Relaxed structures: BaSb2P

In BaSb2P, one Ba atom in 8 was replaced by K or Rb. All runs used one cell of 32 atoms, in which the atoms and the lattice relaxed.

BaSb2P (C2/m), relaxed in GAM (VASP):
{"group": "C2/m", "cell": {"a": 12.729, "b": 8.74, "c": 5.455, "beta": 113.7}, "sites": [["Ba", "4i", 0.1776, 0, 0.3437], ["P", "4i", 0.0873, 0.5, 0.0132], ["Sb", "8j", 0.097, 0.2649, 0.7524]]}

K substituting for Ba in BaSb2P (C2/m), 1 in 8, relaxed in r2SCAN (our DFT code):
32
Lattice="2.1994 8.5846 -4.9027 2.1994 -8.5846 -4.9027 -12.4083 0 -0.0689" pbc="T T T"
P -0.697 0 -9.705
K -6.524 0 -8.186
Ba -5.472 -4.238 -6.658
Ba -5.472 4.238 -6.658
Ba 0.792 0 -6.584
Sb -8.438 -6.351 -6.175
Sb -8.437 -2.221 -6.185
Sb -8.437 2.221 -6.185
Sb -8.438 6.351 -6.175
Sb -2.214 -2.047 -6.142
Sb -2.214 2.047 -6.142
P 1.084 -4.298 -5.042
P -5.1 0 -5.041
P 1.084 4.298 -5.042
P -9.135 -4.283 -4.868
P -9.135 4.283 -4.868
P -2.913 0 -4.784
Sb -5.744 -6.508 -3.76
Sb -5.744 6.508 -3.76
Sb 0.37 -6.329 -3.694
Sb 0.409 -2.241 -3.707
Sb -5.788 -2.055 -3.706
Sb -5.788 2.055 -3.706
Sb 0.409 2.241 -3.707
Sb 0.37 6.329 -3.694
Ba -2.596 -4.278 -3.257
Ba -8.786 0 -3.273
Ba -2.596 4.278 -3.257
Ba -1.341 0 -1.619
Sb -4.389 -2.051 -1.222
Sb -4.389 2.051 -1.222
P -7.282 0 -0.158

K substituting for Ba in BaSb2P (C2/m), 1 in 8, relaxed in PBEsol (our DFT code):
32
Lattice="2.2116 8.4439 -4.9097 2.2116 -8.4439 -4.9097 -11.9531 0 0.166" pbc="T T T"
P -0.45 0 -9.586
K -6.162 0 -8.005
Ba 0.906 0 -6.561
Ba -5.098 -4.17 -6.508
Ba -5.098 4.17 -6.508
Sb -1.981 -6.376 -5.987
Sb -2.001 -2.051 -5.99
Sb -2.001 2.051 -5.99
Sb -1.981 6.376 -5.987
Sb -7.969 -6.277 -5.891
Sb -7.978 -2.14 -5.91
Sb -7.978 2.14 -5.91
Sb -7.969 6.277 -5.891
P 1.107 -4.227 -5.072
P 1.107 4.227 -5.072
P -4.866 0 -4.971
P -8.666 -4.203 -4.6
P -2.69 0 -4.638
P -8.666 4.203 -4.6
Sb -5.492 -6.361 -3.701
Sb 0.418 -6.274 -3.74
Sb 0.446 -2.162 -3.745
Sb 0.446 2.162 -3.745
Sb 0.418 6.274 -3.74
Sb -5.492 6.361 -3.701
Sb -5.555 -2.059 -3.647
Sb -5.555 2.059 -3.647
Ba -2.46 -4.21 -3.181
Ba -2.46 4.21 -3.181
Ba -8.45 0 -3.077
Ba -1.255 0 -1.596
P -7.051 0 -0.078

K substituting for Ba in BaSb2P (C2/m), 1 in 8, relaxed in GAM (VASP):
32
Lattice="2.2455 8.7149 -4.9974 2.2455 -8.7149 -4.9974 -12.7559 0 -0.1095" pbc="T T T"
P -0.779 0 -9.964
Sb -3.604 -2.077 -8.849
Sb -3.604 2.077 -8.849
K -6.673 0 -8.317
Ba -5.676 -4.292 -6.856
Ba -5.676 4.292 -6.856
Ba 0.789 0 -6.74
Sb -8.756 -6.413 -6.347
Sb -8.751 -2.303 -6.337
Sb -2.336 -2.041 -6.274
Sb -2.336 2.041 -6.274
Sb -8.751 2.303 -6.337
Sb -8.756 6.413 -6.347
P -9.463 -4.358 -5.056
P 1.13 -4.365 -5.089
P -5.207 0 -5.094
P -9.463 4.358 -5.056
P 1.13 4.365 -5.089
P -3.047 0 -4.952
Sb 0.405 -6.383 -3.769
Sb 0.441 -2.314 -3.787
Sb -5.909 -2.047 -3.796
Sb -5.909 2.047 -3.796
Sb 0.441 2.314 -3.787
Sb 0.405 6.383 -3.769
Ba -2.672 -4.348 -3.309
Ba -9.024 0 -3.335
Ba -2.672 4.348 -3.309
Ba -1.381 0 -1.674
Sb -4.552 -2.041 -1.266
Sb -4.552 2.041 -1.266
P -7.431 0 -0.122

Rb substituting for Ba in BaSb2P (C2/m), 1 in 8, relaxed in r2SCAN (our DFT code):
32
Lattice="2.2046 8.5977 -4.9134 2.2046 -8.5977 -4.9134 -12.4438 0 -0.072" pbc="T T T"
P -0.695 0 -9.726
Rb -6.574 0 -8.215
Ba -5.494 -4.23 -6.678
Ba -5.494 4.23 -6.678
Ba 0.787 0 -6.598
Sb -8.464 -6.347 -6.233
Sb -8.488 -2.245 -6.184
Sb -2.22 -2.051 -6.154
Sb -2.22 2.051 -6.154
Sb -8.488 2.245 -6.184
Sb -8.464 6.347 -6.233
P 1.076 -4.323 -5.056
P 1.076 4.323 -5.056
P -5.108 0 -5.024
P -9.179 -4.312 -4.883
P -9.179 4.312 -4.883
P -2.917 0 -4.799
Sb -5.721 -6.501 -3.778
Sb -5.721 6.501 -3.778
Sb 0.355 -6.338 -3.689
Sb 0.404 -2.256 -3.732
Sb -5.793 -2.061 -3.696
Sb -5.793 2.061 -3.696
Sb 0.404 2.256 -3.732
Sb 0.355 6.338 -3.689
Ba -2.605 -4.284 -3.265
Ba -8.798 0 -3.278
Ba -2.605 4.284 -3.265
Ba -1.334 0 -1.629
Sb -4.387 -2.051 -1.218
Sb -4.387 2.051 -1.218
P -7.291 0 -0.151

Rb substituting for Ba in BaSb2P (C2/m), 1 in 8, relaxed in PBEsol (our DFT code):
32
Lattice="2.2159 8.4561 -4.9174 2.2159 -8.4561 -4.9174 -11.9863 0 0.1618" pbc="T T T"
P -0.455 0 -9.605
Rb -6.209 0 -8.024
Ba 0.895 0 -6.572
Ba -5.112 -4.159 -6.525
Ba -5.112 4.159 -6.525
Sb -1.979 -6.387 -5.994
Sb -2.015 -2.054 -6.006
Sb -2.015 2.054 -6.006
Sb -1.979 6.387 -5.994
Sb -7.984 -6.264 -5.945
Sb -8.022 -2.162 -5.907
Sb -8.022 2.162 -5.907
Sb -7.984 6.264 -5.945
P 1.101 -4.247 -5.08
P 1.101 4.247 -5.08
P -4.872 0 -4.949
P -8.706 -4.228 -4.608
P -2.689 0 -4.649
P -8.706 4.228 -4.608
Sb 0.444 -2.174 -3.761
Sb 0.444 2.174 -3.761
Sb -5.476 -6.356 -3.723
Sb 0.402 -6.278 -3.73
Sb 0.402 6.278 -3.73
Sb -5.476 6.356 -3.723
Sb -5.567 -2.062 -3.636
Sb -5.567 2.062 -3.636
Ba -2.467 -4.212 -3.188
Ba -2.467 4.212 -3.188
Ba -8.471 0 -3.082
Ba -1.246 0 -1.598
P -7.065 0 -0.08

Rb substituting for Ba in BaSb2P (C2/m), 1 in 8, relaxed in GAM (VASP):
32
Lattice="2.2503 8.729 -5.0066 2.2503 -8.729 -5.0066 -12.7879 0 -0.112" pbc="T T T"
P -0.771 0 -9.982
Sb -3.578 -2.093 -8.872
Sb -3.578 2.093 -8.872
Rb -6.74 0 -8.348
Ba -5.692 -4.292 -6.872
Ba -5.692 4.292 -6.872
Ba 0.786 0 -6.749
Sb -8.781 -6.413 -6.393
Sb -8.781 6.413 -6.393
Sb -8.792 -2.328 -6.336
Sb -2.341 -2.044 -6.282
Sb -2.341 2.044 -6.282
Sb -8.792 2.328 -6.336
P -9.504 -4.384 -5.069
P 1.122 -4.389 -5.101
P -5.213 0 -5.083
P -9.504 4.384 -5.069
P 1.122 4.389 -5.101
P -3.052 0 -4.964
Sb 0.394 -6.394 -3.765
Sb 0.436 -2.329 -3.807
Sb -5.914 -2.05 -3.79
Sb -5.914 2.05 -3.79
Sb 0.436 2.329 -3.807
Sb 0.394 6.394 -3.765
Ba -2.678 -4.357 -3.315
Ba -9.036 0 -3.339
Ba -2.678 4.357 -3.315
Ba -1.381 0 -1.689
Sb -4.55 -2.042 -1.264
Sb -4.55 2.042 -1.264
P -7.433 0 -0.116
